Relaxed structures: CdZnSnO4

In CdZnSnO4, every Cd atom was replaced by Mg or Ge. Each began in the structure of CdZnSnO4, and the atoms and the lattice relaxed within its symmetry.

GeZnSnO4 (Pmma), held on the lattice of CdZnSnO4, relaxed in PBE (VASP):
{"group": "Pmma", "cell": {"a": 6.269, "b": 3.306, "c": 9.071}, "sites": [["Ge", "2d", 0, 0.5, 0.5], ["O", "2e", 0.25, 0, 0.4489], ["O", "2e", 0.25, 0, 0.9935], ["O", "4j", 0.028, 0.5, 0.2368], ["Sn", "2e", 0.25, 0, 0.2136], ["Zn", "2f", 0.25, 0.5, 0.8811]]}
